Relaxed structures: Ti2O

In Ti2O, one O atom in 9 was replaced by H, B or P. All runs used one cell of 27 atoms, in which the atoms and the lattice relaxed.

Ti2O (P-3m1), relaxed in r2SCAN+D3(BJ):
{"group": "P-3m1", "cell": {"a": 2.936, "c": 4.791}, "sites": [["O", "1a", 0, 0, 0], ["Ti", "2d", "1/3", "2/3", 0.269]]}

H substituting for O in Ti2O (P-3m1), 1 in 9, relaxed in r2SCAN:
{"group": "R-3m", "cell": {"a": 8.876, "c": 14.37}, "sites": [["H", "3a", 0, 0, 0], ["O", "6c", 0, 0, 0.334], ["O", "18f", 0, 0.3352, 0], ["Ti", "18h", 0.1075, 0.5537, 0.5789], ["Ti", "18h", 0.1096, 0.5548, 0.2444], ["Ti", "18h", 0.1109, 0.2218, 0.2442]]}

H substituting for O in Ti2O (P-3m1), 1 in 9, relaxed in PBEsol:
{"group": "R-3m", "cell": {"a": 8.863, "c": 14.144}, "sites": [["H", "3a", 0, 0, 0], ["O", "6c", 0, 0, 0.3342], ["O", "18f", 0, 0.3337, 0], ["Ti", "18h", 0.1074, 0.5537, 0.5794], ["Ti", "18h", 0.1091, 0.5546, 0.2465], ["Ti", "18h", 0.1105, 0.221, 0.2465]]}

H substituting for O in Ti2O (P-3m1), 1 in 9, relaxed in r2SCAN+D3(BJ):
{"group": "R-3m", "cell": {"a": 8.825, "c": 14.301}, "sites": [["H", "3a", 0, 0, 0], ["O", "6c", 0, 0, 0.3339], ["O", "18f", 0, 0.3353, 0], ["Ti", "18h", 0.1078, 0.5539, 0.5788], ["Ti", "18h", 0.1097, 0.5549, 0.2442], ["Ti", "18h", 0.111, 0.2219, 0.2439]]}

H substituting for O in Ti2O (P-3m1), 1 in 9, relaxed in HSE06:
{"group": "R-3m", "cell": {"a": 8.828, "c": 14.296}, "sites": [["H", "3a", 0, 0, 0], ["O", "6c", 0, 0, 0.3341], ["O", "18f", 0, 0.3354, 0], ["Ti", "18h", 0.1071, 0.5536, 0.5788], ["Ti", "18h", 0.1098, 0.5549, 0.2437], ["Ti", "18h", 0.1111, 0.2221, 0.2436]]}

B substituting for O in Ti2O (P-3m1), 1 in 9, relaxed in r2SCAN:
{"group": "R-3m", "cell": {"a": 8.942, "c": 14.416}, "sites": [["B", "3a", 0, 0, 0], ["O", "6c", 0, 0, 0.3344], ["O", "18f", 0, 0.3369, 0], ["Ti", "18h", 0.1091, 0.5545, 0.5799], ["Ti", "18h", 0.1098, 0.5549, 0.2436], ["Ti", "18h", 0.111, 0.222, 0.2451]]}

B substituting for O in Ti2O (P-3m1), 1 in 9, relaxed in PBEsol:
{"group": "R-3m", "cell": {"a": 8.926, "c": 14.19}, "sites": [["B", "3a", 0, 0, 0], ["O", "6c", 0, 0, 0.335], ["O", "18f", 0, 0.3347, 0], ["Ti", "18h", 0.1082, 0.5541, 0.5801], ["Ti", "18h", 0.1095, 0.5548, 0.2457], ["Ti", "18h", 0.1108, 0.2215, 0.2481]]}

B substituting for O in Ti2O (P-3m1), 1 in 9, relaxed in r2SCAN+D3(BJ):
{"group": "R-3m", "cell": {"a": 8.891, "c": 14.349}, "sites": [["B", "3a", 0, 0, 0], ["O", "6c", 0, 0, 0.3344], ["O", "18f", 0, 0.3368, 0], ["Ti", "18h", 0.109, 0.5545, 0.5796], ["Ti", "18h", 0.1097, 0.5549, 0.2434], ["Ti", "18h", 0.111, 0.2219, 0.2449]]}

B substituting for O in Ti2O (P-3m1), 1 in 9, relaxed in HSE06:
{"group": "R-3m", "cell": {"a": 8.883, "c": 14.37}, "sites": [["B", "3a", 0, 0, 0], ["O", "6c", 0, 0, 0.3344], ["O", "18f", 0, 0.3371, 0], ["Ti", "18h", 0.1097, 0.5548, 0.5794], ["Ti", "18h", 0.1098, 0.5549, 0.2425], ["Ti", "18h", 0.1111, 0.2221, 0.244]]}

P substituting for O in Ti2O (P-3m1), 1 in 9, relaxed in r2SCAN:
{"group": "R-3m", "cell": {"a": 9.026, "c": 14.509}, "sites": [["O", "6c", 0, 0, 0.335], ["O", "18f", 0, 0.3387, 0], ["P", "3a", 0, 0, 0], ["Ti", "18h", 0.0967, 0.5483, 0.5756], ["Ti", "18h", 0.1107, 0.2215, 0.2457], ["Ti", "18h", 0.1111, 0.2222, 0.5771]]}

P substituting for O in Ti2O (P-3m1), 1 in 9, relaxed in PBEsol:
{"group": "R-3m", "cell": {"a": 9.029, "c": 14.233}, "sites": [["O", "6c", 0, 0, 0.3348], ["O", "18f", 0, 0.337, 0], ["P", "3a", 0, 0, 0], ["Ti", "18h", 0.0952, 0.5476, 0.5771], ["Ti", "18h", 0.1105, 0.2209, 0.2485], ["Ti", "18h", 0.1111, 0.2222, 0.5797]]}

P substituting for O in Ti2O (P-3m1), 1 in 9, relaxed in r2SCAN+D3(BJ):
{"group": "R-3m", "cell": {"a": 8.973, "c": 14.441}, "sites": [["O", "6c", 0, 0, 0.335], ["O", "18f", 0, 0.3386, 0], ["P", "3a", 0, 0, 0], ["Ti", "18h", 0.0967, 0.5483, 0.5753], ["Ti", "18h", 0.1107, 0.2214, 0.2455], ["Ti", "18h", 0.111, 0.5555, 0.2436]]}

P substituting for O in Ti2O (P-3m1), 1 in 9, relaxed in HSE06:
{"group": "R-3m", "cell": {"a": 8.965, "c": 14.465}, "sites": [["O", "6c", 0, 0, 0.3355], ["O", "18f", 0, 0.3388, 0], ["P", "3a", 0, 0, 0], ["Ti", "18h", 0.0975, 0.5487, 0.5748], ["Ti", "18h", 0.1108, 0.2217, 0.2449], ["Ti", "18h", 0.1111, 0.2221, 0.5761]]}
